Computed properties of LuOs2Ge2 (I4/mmm)

LuOs2Ge2 was built from PuOs2Si2 (I4/mmm) by replacing Si by Ge, then replacing Pu by Lu.

Method
The geometry is from PBEsol (VASP, 500 eV cutoff) under symmetry constraints. Values from the hybrid HSE06 (our DFT code), the machine-learned potential MACE-MPA-0 and r2SCAN (our DFT code) follow a separate relaxation.

Computing times, on virtual CPUs of a shared AMD EPYC server
Method | k-points | One run
PBEsol (VASP) | 9×9×9 | not given
MGGAC (VASP) | 9×9×9 | not given
r2SCAN (our DFT code) | 9×9×9 | 53 s on 1 CPU
HSE06 (our DFT code) | 7×7×7 | 65 s on 8 CPUs
MACE-MPA-0 | n/a | under 1 s on 1 CPU
One run is the wall time to compute the 5-atom cell from scratch, at fixed geometry with those k-points, plus any analysis of its bands, orbitals and charges, which differs between methods.

HSE06 tends to make a metal's bands too wide and its moments too large, so a GGA is often nearer to measurement. The density of states is a broadened average over interpolated bands, and can be 20% or more from the value at the Fermi level itself.

Structure
The crystal is tetragonal (I4/mmm). Its primitive cell in fractional coordinates:
a, b, c = 4.183, 4.183, 5.73 Å; α, β, γ = 111.41°, 68.59°, 90°
Ge 0.6239 0.3761 0.7522
Ge 0.3761 0.6239 0.2478
Os 0.25 0.25 0.5
Os 0.75 0.75 0.5
Lu 0 0 0

Properties
Property | Method and value
Formation energy (eV/atom) | PBEsol gives −0.329, HSE06 gives −0.416, MACE-MPA-0 gives −0.350, r2SCAN gives −0.367
Volume per atom (Å³) | PBEsol gives 17.17, HSE06 gives 17.43, MACE-MPA-0 gives 17.73, r2SCAN gives 17.39
Bulk modulus (GPa) | MACE-MPA-0 gives 162, r2SCAN gives 170
Density of states at E_F (states/eV per atom) | PBEsol gives 0.63, HSE06 gives 0.43, r2SCAN gives 0.59
Shear modulus (GPa) | MACE-MPA-0 gives 42, r2SCAN gives 65
Debye temperature from elasticity (K) | MACE-MPA-0 gives 231, r2SCAN gives 284
Highest phonon at Γ (cm⁻¹) | MACE-MPA-0 gives 270, r2SCAN gives 292

It has no band gap in PBEsol, and the states at the Fermi level are mainly Os d. It has none in HSE06 either.

Stability
At 0 K, PBEsol in our DFT code finds no imaginary vibration at the zone centre, though MACE-MPA-0 finds it unstable, with imaginary vibration in a supercell of 40 atoms (down to 73i cm⁻¹).